Relaxed structures: ErPdBi

In ErPdBi, a fraction x of the Bi atoms was replaced by Sb. Every composition used one cell of 12 atoms with 4 of these sites, and the atoms and the lattice relaxed.

ErPdBi (F-43m), spin-polarized, relaxed in LDA+U:
{"group": "F-43m", "cell": {"a": 6.53}, "sites": [["Bi", "4b", 0, 0, 0.5], ["Er", "4a", 0, 0, 0], ["Pd", "4c", 0.25, 0.25, 0.25]]}

ErPdSb (F-43m), spin-polarized, relaxed in LDA+U:
{"group": "F-43m", "cell": {"a": 6.411}, "sites": [["Er", "4a", 0, 0, 0], ["Pd", "4c", 0.25, 0.25, 0.25], ["Sb", "4b", 0, 0, 0.5]]}
